Relaxed structures: TaNbMo2

In TaNbMo2, every Ta atom was replaced by Ti, Zr or W. Each began in the structure of TaNbMo2, and the atoms and the lattice relaxed within its symmetry.

ZrNbMo2 (Fm-3m), relaxed in r2SCAN (our DFT code):
{"group": "Fm-3m", "cell": {"a": 6.542}, "sites": [["Mo", "8c", 0.25, 0.25, 0.25], ["Nb", "4a", 0, 0, 0], ["Zr", "4b", 0, 0, 0.5]]}

ZrNbMo2 (Fm-3m), relaxed in PBE (SIESTA):
{"group": "Fm-3m", "cell": {"a": 6.57}, "sites": [["Mo", "8c", 0.25, 0.25, 0.25], ["Nb", "4a", 0, 0, 0], ["Zr", "4b", 0, 0, 0.5]]}

WNbMo2 (Fm-3m), held on the lattice of TaNbMo2, relaxed in PBEsol (our DFT code):
{"group": "Fm-3m", "cell": {"a": 6.39}, "sites": [["Mo", "8c", 0.25, 0.25, 0.25], ["Nb", "4a", 0, 0, 0], ["W", "4b", 0, 0, 0.5]]}

WNbMo2 (Fm-3m), held on the lattice of TaNbMo2, relaxed in r2SCAN (our DFT code):
{"group": "Fm-3m", "cell": {"a": 6.433}, "sites": [["Mo", "8c", 0.25, 0.25, 0.25], ["Nb", "4a", 0, 0, 0], ["W", "4b", 0, 0, 0.5]]}

WNbMo2 (Fm-3m), held on the lattice of TaNbMo2, relaxed in PBE (SIESTA):
{"group": "Fm-3m", "cell": {"a": 6.463}, "sites": [["Mo", "8c", 0.25, 0.25, 0.25], ["Nb", "4a", 0, 0, 0], ["W", "4b", 0, 0, 0.5]]}
